Ba3MnSb2O9 (C2/c)

The starting structure is Materials Project mp-17341.

VASP relaxed the atoms and the lattice in PBE+U, with PBE PAW potentials (O, Mn_pv, Sb, Ba_sv_GW), a 520 eV cutoff, Gaussian smearing of 0.05 eV, U = 3.9 eV on Mn d and 5×5×2 k-points along the computed cell's own vectors. r2SCAN was run once at that geometry, with no U, from the same starting spins. The spins are collinear and spin–orbit coupling is left out, so no moment has an orbital part. An atom's moment is the part within a sphere round it, so the atoms' moments needn't add up to the cell's. In a test, such moments on V to Ni lay typically 0.2 to 0.4 μB from measured ordered moments. In a test, a search of spin orders like the one below ended with antiparallel spins for three in four known antiferromagnets, and with parallel ones for seven in eight ferromagnets.

Computing times, on virtual CPUs of a shared Intel Xeon server
Method | k-points | Work | Runs | Total CPU time
PBE+U (VASP) | 5×5×2 | 1 cell of 30 atoms, relaxed | 3 | 5.5 h
r2SCAN (VASP) | 5×5×2 | 1 cell of 30 atoms, fixed geometry | 1 | 3.4 h
A total includes any relaxation, mostly from another method's geometry, and further runs for band edges, spin states, other properties or references, whose cells and meshes can differ.

The PBE+U formation energy is against the pure elements, each relaxed by the same method but with no U on Mn. It includes the fitted corrections of Wang et al. (2021) that the Materials Project uses: −0.687 eV for each O and −1.668 eV for each Mn. In a test on known compounds, such values lay typically 0.05 eV per atom from measured enthalpies, and over 0.18 in one case of ten. It doesn't show whether the crystal is stable against other compounds.

Property | Method and value
Net spin moment of the 30-atom cell | PBE+U gives 10.00 μB, r2SCAN gives 9.99 μB
Formation energy | PBE+U gives −2.582 eV/atom
Volume | PBE+U gives 15.25 Å³ per atom

In PBE+U the state given has parallel spins, and a gap at the computed k-points. Its spins started with sizes of 5 μB on Mn. The crystal was first relaxed from a start with parallel spins, and one other pattern of signs was then tried at that geometry. The first state is the one given. The other had antiparallel spins that cancel, and lay within 1 meV per atom of Mn of it, above or below. So small a difference leaves the true order open. The relaxation kept the symmetry of the atoms and their starting spins. Any distortions of under 0.02 Å were then averaged out.

The crystal is monoclinic (C2/c). Its 30-atom cell in extended XYZ format, in Å:
30
Lattice="2.9904 -5.1693 -0.0111 2.9904 5.1693 -0.0111 -0.353 0 14.8013" pbc="T T T"
O 1.01 0.891 13.346
O 4.441 0.891 8.834
O 4.618 -0.891 1.433
O 1.187 -0.891 5.945
O 3.909 0.889 13.732
O 1.543 0.889 8.448
O 1.719 -0.889 1.047
O 4.085 -0.889 6.331
O 2.454 3.413 13.511
O 2.997 3.413 8.669
O 3.174 -3.413 1.268
O 2.631 -3.413 6.11
O 2.902 -0.183 3.689
O 2.726 0.183 11.09
O 4.219 -2.475 3.842
O 1.585 -2.475 3.537
O 1.409 2.475 10.937
O 4.042 2.475 11.243
Mn -0.176 0 7.401
Mn 0 0 0
Sb 2.596 1.717 12.531
Sb 2.855 1.717 9.649
Sb 2.772 -1.717 5.13
Sb 3.032 -1.717 2.248
Ba 2.62 -1.732 13.481
Ba 2.831 -1.732 8.699
Ba 3.008 1.732 1.298
Ba 2.797 1.732 6.08
Ba 2.726 5.125 11.09
Ba 2.902 -5.125 3.689

Spin moments in μB, in the same order of atoms:
PBE+U: 0.02 0.02 0.02 0.02 0.02 0.02 0.02 0.02 0.02 0.02 0.02 0.02 0.01 0.01 0.01 0.01 0.01 0.01 4.60 4.60 0.03 0.03 0.03 0.03 0.00 0.00 0.00 0.00 0.00 0.00
r2SCAN: 0.03 0.03 0.03 0.03 0.02 0.02 0.02 0.02 0.03 0.03 0.03 0.03 0.01 0.01 0.01 0.01 0.01 0.01 4.51 4.51 0.04 0.04 0.04 0.04 0.00 0.00 0.00 0.00 0.00 0.00

The measured magnetic order is antiferromagnetic (Shu et al., 2023). The measured ordered moment of Mn is 4.08 μB at 2 K (Doi et al., 2004; it includes the orbital moment), while PBE+U gives 4.59 μB.